Relaxed structures: YTaO4

The amount of N in YTaO4 was varied, by putting it in place of one O atom (3-fold site) in cells of 24 and 12 atoms. In each cell the atoms and the lattice relaxed.

N substituting for O (3-fold site) in YTaO4 (P2/c), 6.25% N, spin-polarized, relaxed in r2SCAN (VASP):
24
Lattice="4.5513 0.0194 5.3082 -5.0968 5.46 -0.0277 -5.1655 -5.5242 -0.0091" pbc="T T T"
O -6.518 -2.424 0.046
O -6.496 3.061 -0.006
O -9.039 -0.542 0.484
O -3.95 -0.52 0.535
Ta -2.726 -1.693 1.32
Y -5.26 1.245 1.287
Y -0.139 1.28 1.296
Ta -2.682 3.797 1.322
O -6.709 -0.481 2.126
O -1.563 -0.461 2.107
O -4.042 -2.41 2.624
O -4.018 3.059 2.586
O -1.659 -3.088 2.674
O -1.644 2.391 2.677
O -4.197 0.447 3.157
N 0.958 0.417 3.167
Ta -2.991 1.648 3.946
Ta -2.986 -3.819 3.956
Y -5.578 -1.326 3.953
Y -0.465 -1.312 3.962
O -1.806 0.445 4.761
O 3.362 0.495 4.77
O 0.826 2.368 5.238
O 0.791 -3.112 5.269

N substituting for O (3-fold site) in YTaO4 (P2/c), 6.25% N, spin-polarized, relaxed in PBEsol (VASP):
24
Lattice="4.5283 0.0129 5.2741 -5.0774 5.4023 -0.0286 -5.1476 -5.4674 0.0045" pbc="T T T"
O -6.464 3.012 0.016
O -6.488 -2.406 0.077
O -9.007 -0.514 0.489
O -3.935 -0.49 0.527
Ta -2.72 -1.673 1.322
Y -5.243 1.24 1.287
Y -0.137 1.275 1.299
Ta -2.674 3.762 1.316
O -6.686 -0.446 2.132
O -1.56 -0.431 2.107
O -4.021 2.989 2.55
O -4.048 -2.411 2.597
O -1.656 -3.04 2.678
O -1.635 2.391 2.683
O -4.191 0.41 3.143
N 0.976 0.362 3.123
Ta -2.991 -3.807 3.932
Y -5.565 -1.323 3.943
Y -0.468 -1.311 3.941
Ta -2.985 1.62 3.926
O -1.8 0.415 4.74
O 3.354 0.469 4.755
O 0.774 -3.068 5.229
O 0.81 2.351 5.188

N substituting for O (3-fold site) in YTaO4 (P2/c), 12.5% N, spin-polarized, relaxed in r2SCAN (VASP):
12
Lattice="-5.1421 -0.0721 -0.0476 0.5514 0.0403 -5.3008 -0.0772 -5.5045 0.0335" pbc="T T T"
O -0.86 -2.361 -5.235
O -3.406 -0.531 -4.797
Y -4.772 -4.246 -4.035
Ta -2.181 -1.67 -3.965
O -1.086 -0.398 -3.142
O -3.505 -2.444 -2.714
O -1.104 -3.06 -2.599
N -3.698 -5.126 -2.136
Ta -2.443 -3.853 -1.354
Y 0.097 -1.303 -1.321
O -1.266 -5.035 -0.496
O -3.784 -3.191 -0.094

N substituting for O (3-fold site) in YTaO4 (P2/c), 12.5% N, spin-polarized, relaxed in PBEsol (VASP):
12
Lattice="-5.1201 -0.0872 -0.0617 0.5339 0.0658 -5.2693 -0.0942 -5.432 0.0584" pbc="T T T"
O -0.867 -2.309 -5.161
O -3.397 -0.483 -4.8
Y -4.77 -4.164 -3.998
Ta -2.191 -1.616 -3.927
O -1.113 -0.32 -3.089
O -3.528 -2.459 -2.742
O -1.114 -2.973 -2.548
N -3.683 -5.122 -2.144
Ta -2.454 -3.848 -1.36
Y 0.089 -1.291 -1.303
O -1.274 -4.987 -0.442
O -3.781 -3.148 -0.121
